Relaxed structures: Pt2Si

In Pt2Si, one Pt atom in 16 was replaced by Ca or Hf. All runs used one cell of 24 atoms, in which the atoms and the lattice relaxed.

Ca substituting for Pt in Pt2Si (I4/mmm), 1 in 16, relaxed in r2SCAN (our DFT code):
{"group": "I-4m2", "cell": {"a": 8.174, "c": 11.408}, "sites": [["Ca", "2d", 0, 0.5, 0.75], ["Pt", "2a", 0, 0, 0], ["Pt", "2b", 0, 0, 0.5], ["Pt", "2c", 0, 0.5, 0.25], ["Pt", "4e", 0, 0, 0.2526], ["Pt", "4f", 0, 0.5, 0.0011], ["Pt", "8g", 0.2465, 0.2465, 0.5], ["Pt", "8h", 0.2491, 0.2509, 0.25], ["Si", "8i", 0, 0.2355, 0.8831], ["Si", "8i", 0, 0.2539, 0.3728]]}

Ca substituting for Pt in Pt2Si (I4/mmm), 1 in 16, relaxed in PBEsol (our DFT code):
{"group": "I-4m2", "cell": {"a": 8.131, "c": 11.388}, "sites": [["Ca", "2d", 0, 0.5, 0.75], ["Pt", "2a", 0, 0, 0], ["Pt", "2b", 0, 0, 0.5], ["Pt", "2c", 0, 0.5, 0.25], ["Pt", "4e", 0, 0, 0.2526], ["Pt", "4f", 0, 0.5, 0.001], ["Pt", "8g", 0.2466, 0.2466, 0.5], ["Pt", "8h", 0.2491, 0.2509, 0.25], ["Si", "8i", 0, 0.2366, 0.8824], ["Si", "8i", 0, 0.2539, 0.3728]]}

Ca substituting for Pt in Pt2Si (I4/mmm), 1 in 16, relaxed in mBEEF (VASP):
{"group": "I-4m2", "cell": {"a": 8.082, "c": 11.309}, "sites": [["Ca", "2d", 0, 0.5, 0.75], ["Pt", "2a", 0, 0, 0], ["Pt", "2b", 0, 0, 0.5], ["Pt", "2c", 0, 0.5, 0.25], ["Pt", "4e", 0, 0, 0.2526], ["Pt", "4f", 0, 0.5, 0.002], ["Pt", "8g", 0.2466, 0.2466, 0.5], ["Pt", "8h", 0.2482, 0.2518, 0.25], ["Si", "8i", 0, 0.2358, 0.8828], ["Si", "8i", 0, 0.2539, 0.3728]]}

Ca substituting for Pt in Pt2Si (I4/mmm), 1 in 16, relaxed in r2SCAN+SOC (our DFT code):
{"group": "I-4m2", "cell": {"a": 8.148, "c": 11.452}, "sites": [["Ca", "2d", 0, 0.5, 0.75], ["Pt", "2a", 0, 0, 0], ["Pt", "2b", 0, 0, 0.5], ["Pt", "2c", 0, 0.5, 0.25], ["Pt", "4e", 0, 0, 0.2529], ["Pt", "4f", 0, 0.5, 0.0011], ["Pt", "8g", 0.2467, 0.2467, 0.5], ["Pt", "8h", 0.2488, 0.2512, 0.25], ["Si", "8i", 0, 0.2352, 0.8827], ["Si", "8i", 0, 0.2538, 0.373]]}

Ca substituting for Pt in Pt2Si (I4/mmm), 1 in 16, relaxed in HSE06 (our DFT code):
{"group": "I-4m2", "cell": {"a": 8.139, "c": 11.403}, "sites": [["Ca", "2d", 0, 0.5, 0.75], ["Pt", "2a", 0, 0, 0], ["Pt", "2b", 0, 0, 0.5], ["Pt", "2c", 0, 0.5, 0.25], ["Pt", "4e", 0, 0, 0.2527], ["Pt", "4f", 0, 0.5, 0.0012], ["Pt", "8g", 0.2468, 0.2468, 0.5], ["Pt", "8h", 0.2485, 0.2515, 0.25], ["Si", "8i", 0, 0.2362, 0.8823], ["Si", "8i", 0, 0.2552, 0.3722]]}

Hf substituting for Pt in Pt2Si (I4/mmm), 1 in 16, relaxed in r2SCAN (our DFT code):
{"group": "I-4m2", "cell": {"a": 7.999, "c": 11.843}, "sites": [["Hf", "2c", 0, 0.5, 0.25], ["Pt", "2a", 0, 0, 0], ["Pt", "2b", 0, 0, 0.5], ["Pt", "2d", 0, 0.5, 0.75], ["Pt", "4e", 0, 0, 0.2559], ["Pt", "4f", 0, 0.5, 0.0027], ["Pt", "8g", 0.2476, 0.2476, 0.5], ["Pt", "8h", 0.2488, 0.2512, 0.25], ["Si", "8i", 0, 0.2341, 0.1197], ["Si", "8i", 0, 0.2538, 0.6262]]}

Hf substituting for Pt in Pt2Si (I4/mmm), 1 in 16, relaxed in PBEsol (our DFT code):
{"group": "I-4m2", "cell": {"a": 7.985, "c": 11.754}, "sites": [["Hf", "2c", 0, 0.5, 0.25], ["Pt", "2a", 0, 0, 0], ["Pt", "2b", 0, 0, 0.5], ["Pt", "2d", 0, 0.5, 0.75], ["Pt", "4e", 0, 0, 0.2557], ["Pt", "4f", 0, 0.5, 0.0022], ["Pt", "8g", 0.2475, 0.2475, 0.5], ["Pt", "8h", 0.249, 0.251, 0.25], ["Si", "8i", 0, 0.235, 0.1198], ["Si", "8i", 0, 0.2537, 0.6261]]}

Hf substituting for Pt in Pt2Si (I4/mmm), 1 in 16, relaxed in mBEEF (VASP):
{"group": "I-4m2", "cell": {"a": 7.906, "c": 11.731}, "sites": [["Hf", "2c", 0, 0.5, 0.25], ["Pt", "2a", 0, 0, 0], ["Pt", "2b", 0, 0, 0.5], ["Pt", "2d", 0, 0.5, 0.75], ["Pt", "4e", 0, 0, 0.256], ["Pt", "4f", 0, 0.5, 0.0021], ["Pt", "8g", 0.2477, 0.2477, 0.5], ["Pt", "8h", 0.2493, 0.2507, 0.25], ["Si", "8i", 0, 0.2345, 0.1199], ["Si", "8i", 0, 0.2536, 0.6259]]}

Hf substituting for Pt in Pt2Si (I4/mmm), 1 in 16, relaxed in HSE06 (our DFT code):
{"group": "I-4m2", "cell": {"a": 7.959, "c": 11.89}, "sites": [["Hf", "2c", 0, 0.5, 0.25], ["Pt", "2a", 0, 0, 0], ["Pt", "2b", 0, 0, 0.5], ["Pt", "2d", 0, 0.5, 0.75], ["Pt", "4e", 0, 0, 0.2575], ["Pt", "4f", 0, 0.5, 0.0028], ["Pt", "8g", 0.2479, 0.2479, 0.5], ["Pt", "8h", 0.2493, 0.2507, 0.25], ["Si", "8i", 0, 0.2322, 0.12], ["Si", "8i", 0, 0.2547, 0.6262]]}
